Relaxed structures: NbCoGe

Films of NbCoGe with (001) faces were cut to different thicknesses. Each has the bulk's composition, and bare surfaces. The in-plane lattice was held at the bulk's, and all atoms relaxed.

NbCoGe (Pnma), relaxed in r2SCAN+rVV10+SOC:
{"group": "Pnma", "cell": {"a": 6.297, "b": 3.72, "c": 7.084}, "sites": [["Co", "4c", 0.1385, 0.25, 0.4374], ["Ge", "4c", 0.2307, 0.75, 0.6176], ["Nb", "4c", 0.0204, 0.25, 0.8157]]}

The (001) surface of NbCoGe (Pnma), 3.5 Å film, relaxed in r2SCAN:
6
Lattice="6.3136 0 0 0 3.7304 0 0 0 15.6099" pbc="T T F"
Ge 4.421 2.798 6.638
Nb 0.139 0.933 6.873
Co 2.274 2.798 7.739
Co 4.04 0.933 7.871
Nb 6.175 2.798 8.737
Ge 1.893 0.933 8.972

The (001) surface of NbCoGe (Pnma), 3.5 Å film, relaxed in PBEsol:
6
Lattice="6.2704 0 0 0 3.7142 0 0 0 15.6099" pbc="T T F"
Ge 4.402 2.786 6.613
Nb 0.17 0.929 6.882
Co 2.265 2.786 7.735
Co 4.006 0.929 7.874
Nb 6.1 2.786 8.728
Ge 1.868 0.929 8.997

The (001) surface of NbCoGe (Pnma), 7.1 Å film, relaxed in r2SCAN:
12
Lattice="6.3136 0 0 0 3.7304 0 0 0 19.1487" pbc="T T F"
Ge 4.453 2.798 6.745
Nb 0.088 0.933 6.79
Co 2.216 2.798 7.433
Co 4.135 0.933 8.155
Ge 1.843 0.933 8.731
Nb 6.207 2.798 8.927
Nb 3.05 2.798 10.222
Ge 4.999 0.933 10.417
Co 0.978 0.933 10.994
Co 5.372 2.798 11.716
Nb 3.245 0.933 12.359
Ge 1.296 2.798 12.403

The (001) surface of NbCoGe (Pnma), 7.1 Å film, relaxed in PBEsol:
12
Lattice="6.2704 0 0 0 3.7142 0 0 0 19.1487" pbc="T T F"
Ge 4.42 2.786 6.743
Nb 0.132 0.929 6.793
Co 2.156 2.786 7.405
Co 4.115 0.929 8.165
Ge 1.833 0.929 8.748
Nb 6.155 2.786 8.93
Nb 3.02 2.786 10.219
Ge 4.969 0.929 10.401
Co 0.98 0.929 10.984
Co 5.291 2.786 11.743
Nb 3.267 0.929 12.356
Ge 1.285 2.786 12.405

The (001) surface of NbCoGe (Pnma), 14.2 Å film, relaxed in r2SCAN:
24
Lattice="6.3136 0 0 0 3.7304 0 0 0 26.2262" pbc="T T F"
Nb 0.056 0.933 6.753
Ge 4.445 2.798 6.77
Co 2.163 2.798 7.392
Co 4.108 0.933 8.201
Ge 1.793 0.933 8.68
Nb 6.165 2.798 8.998
Nb 3.083 2.798 10.056
Ge 4.908 0.933 10.492
Co 0.91 0.933 10.896
Co 5.462 2.798 11.787
Ge 1.474 2.798 12.172
Nb 3.313 0.933 12.632
Nb 0.157 0.933 13.594
Ge 4.631 2.798 14.054
Co 2.306 2.798 14.439
Co 4.067 0.933 15.33
Ge 1.751 0.933 15.735
Nb 6.24 2.798 16.17
Nb 3.008 2.798 17.229
Ge 4.95 0.933 17.546
Co 0.951 0.933 18.026
Co 5.32 2.798 18.834
Nb 3.213 0.933 19.474
Ge 1.288 2.798 19.456

The (001) surface of NbCoGe (Pnma), 14.2 Å film, relaxed in PBEsol:
24
Lattice="6.2704 0 0 0 3.7142 0 0 0 26.2262" pbc="T T F"
Nb 0.084 0.929 6.775
Ge 4.409 2.786 6.781
Co 2.115 2.786 7.391
Co 4.093 0.929 8.212
Ge 1.786 0.929 8.708
Nb 6.119 2.786 9.01
Nb 3.057 2.786 10.073
Ge 4.873 0.929 10.49
Co 0.911 0.929 10.908
Co 5.412 2.786 11.786
Ge 1.464 2.786 12.182
Nb 3.298 0.929 12.629
Nb 0.162 0.929 13.597
Ge 4.6 2.786 14.044
Co 2.277 2.786 14.44
Co 4.046 0.929 15.318
Ge 1.737 0.929 15.736
Nb 6.192 2.786 16.154
Nb 2.984 2.786 17.217
Ge 4.922 0.929 17.518
Co 0.958 0.929 18.014
Co 5.251 2.786 18.835
Ge 1.274 2.786 19.445
Nb 3.219 0.929 19.451

The (001) surface of NbCoGe (Pnma), 14.2 Å film, relaxed in r2SCAN+rVV10+SOC:
24
Lattice="6.2965 0 0 0 3.72 0 0 0 26.2262" pbc="T T F"
Nb 0.074 0.93 6.749
Ge 4.434 2.79 6.779
Co 2.145 2.79 7.39
Co 4.098 0.93 8.213
Ge 1.789 0.93 8.691
Nb 6.147 2.79 9.008
Nb 3.073 2.79 10.065
Ge 4.895 0.93 10.495
Co 0.907 0.93 10.9
Co 5.444 2.79 11.789
Ge 1.468 2.79 12.175
Nb 3.305 0.93 12.631
Nb 0.157 0.93 13.595
Ge 4.616 2.79 14.051
Co 2.296 2.79 14.437
Co 4.056 0.93 15.326
Ge 1.746 0.93 15.731
Nb 6.221 2.79 16.161
Nb 2.999 2.79 17.218
Ge 4.937 0.93 17.535
Co 0.95 0.93 18.013
Co 5.293 2.79 18.836
Ge 1.286 2.79 19.447
Nb 3.222 0.93 19.477
